Crystal record: HfFeIr6 (Fm-3m)

HfFeIr6 was derived from TaIr3 (Pm-3m) by replacing 50% of the Ta by Hf in an ordered pattern, then replacing Ta by Fe.

r2SCAN: meta-GGA DFT (VASP), gave the structure
PBEsol: plane-wave DFT (VASP), relaxed for itself
SevenNet-0: machine-learned potential, relaxed for itself
MS1: meta-GGA DFT (VASP), at the r2SCAN geometry

Computing times, on virtual CPUs of a shared Intel Xeon server
Method | k-points | One run
r2SCAN (VASP) | 9×9×9 | not given
r2SCAN (GPAW) | 9×9×9 | 2.8 min on 8 CPUs
PBEsol (VASP) | 9×9×9 | not given
MS1 (VASP) | 9×9×9 | not given
SevenNet-0 | n/a | under 1 s on 1 CPU
One run is the wall time to compute the 8-atom cell from scratch, at fixed geometry with those k-points, plus any analysis of its bands, orbitals and charges, which differs between methods.

r2SCAN tends to overstate a metal's moments. MS1 is a meta-GGA “made simple”, with one fitted parameter. The density of states is a broadened average over interpolated bands, and can be 20% or more from the value at the Fermi level itself. Bulk HfFeIr6 was computed with parallel spins. At its relaxed geometry under PBEsol, the lower of two antiparallel starts ends about 150 meV per magnetic atom lower, so the moment, gap and stability given are not the ground state's. That test may not hold for r2SCAN, which finds much larger moments.

Property | r2SCAN | PBEsol | SevenNet-0 | MS1
Formation energy (eV/atom) | −0.412 | −0.345 | −0.356 | n/a
Spin moment per atom (μB) | 0.45 | 0.31 | n/a | 0.43
Volume per atom (Å³) | 14.69 | 14.31 | 14.76 | n/a
Bulk modulus (GPa) | n/a | n/a | 307 | n/a
Density of states at E_F (states/eV per atom) | 0.91 | 1.06 | n/a | 1.01

It has no band gap in r2SCAN, and the states at the Fermi level are mainly Ir d.

At 0 K, SevenNet-0 finds no imaginary vibration in a supercell of 64 atoms.

The crystal is cubic (Fm-3m). Its primitive cell in extended XYZ format, in Å:
8
Lattice="0 3.8874 3.8874 3.8874 0 3.8874 3.8874 3.8874 0" pbc="T T T"
Hf 0 0 0
Fe 3.887 3.887 3.887
Ir 0 1.944 1.944
Ir 3.887 1.944 1.944
Ir 1.944 0 1.944
Ir 1.944 3.887 1.944
Ir 1.944 1.944 0
Ir 1.944 1.944 3.887